Relaxed structures: As4P3I3

Sheets with different numbers of (100) layers were taken from layered As4P3I3, stacked as in the bulk. Indices refer to the conventional cell of the ordered crystal (Cm). Each sheet stands free in vacuum, and its atoms and in-plane lattice relaxed.

As4P3I3 (Cm), relaxed in PBE+D3(BJ) (GPAW):
{"group": "Cm", "cell": {"a": 15.373, "b": 3.785, "c": 8.75, "beta": 93.3}, "sites": [["As", "2a", 0.12, 0.5, 0.4859], ["As", "2a", 0.1968, 0, 0.1815], ["As", "2a", 0.2997, 0.5, 0.821], ["As", "2a", 0.3413, 0, 0.4786], ["I", "2a", 0.1268, 0.5, 0.9454], ["I", "2a", 0.3947, 0, 0.0677], ["I", "2a", 0.4616, 0.5, 0.6774], ["P", "2a", 0.0682, 0, 0.3219], ["P", "2a", 0.239, 0, 0.6631], ["P", "2a", 0.2518, 0.5, 0.3575]]}

A sheet of As4P3I3 (Cm), 1 layer, relaxed in PBE+D3(BJ) (GPAW):
10
Lattice="8.6456 0 0 0 3.7758 0 0 0 19.0352" pbc="T T F"
P 5.903 0 6.509
I 0.618 1.888 7.285
As 4.509 1.888 7.294
As 7.305 0 8.435
P 3.118 0 9.159
P 5.783 1.888 9.287
As 1.82 1.888 10.14
As 4.855 0 10.69
I 8.345 0 11.532
I 3.154 1.888 12.567

A sheet of As4P3I3 (Cm), 2 layers, relaxed in PBE+D3(BJ) (GPAW):
20
Lattice="8.7017 0 0 0 3.7795 0 0 0 26.7023" pbc="T T F"
P 5.978 0 6.504
I 0.623 1.89 7.256
As 4.581 1.89 7.275
As 7.366 0 8.437
P 3.166 0 9.122
P 5.84 1.89 9.282
As 1.847 1.89 10.064
As 4.898 0 10.668
I 8.433 0 11.516
I 3.187 1.89 12.492
P 6.352 1.89 14.172
As 4.97 0 14.982
I 1.038 0 15.107
As 7.694 1.89 16.151
P 3.57 1.89 16.825
P 6.221 0 16.997
As 2.243 0 17.769
As 5.253 1.89 18.417
I 0.172 1.89 19.171
I 3.671 0 20.26

A sheet of As4P3I3 (Cm), 4 layers, relaxed in PBE+D3(BJ) (GPAW):
40
Lattice="8.7329 0 0 0 3.7809 0 0 0 42.0365" pbc="T T F"
P 6.047 0 6.526
I 0.676 1.89 7.299
As 4.648 1.89 7.287
As 7.423 0 8.468
P 3.226 0 9.128
P 5.902 1.89 9.297
As 1.902 1.89 10.058
As 4.956 0 10.674
I 8.497 0 11.516
I 3.233 1.89 12.507
P 6.406 1.89 14.16
As 5.018 0 14.957
I 1.022 0 15.054
As 7.75 1.89 16.136
P 3.58 1.89 16.784
P 6.255 0 16.982
As 2.246 0 17.708
As 5.287 1.89 18.362
I 0.154 1.89 19.183
I 3.655 0 20.192
P 6.825 0 21.841
As 5.442 1.89 22.65
I 1.447 1.89 22.726
As 8.179 0 23.807
P 4.007 0 24.464
P 6.69 1.89 24.668
As 2.674 1.89 25.392
As 5.712 0 26.044
I 0.598 0 26.861
I 4.074 1.89 27.873
P 7.269 1.89 29.489
As 5.887 0 30.298
I 1.911 0 30.434
As 8.592 1.89 31.475
P 4.477 1.89 32.133
P 7.132 0 32.324
As 3.14 0 33.069
As 6.145 1.89 33.74
I 1.083 1.89 34.481
I 4.563 0 35.57
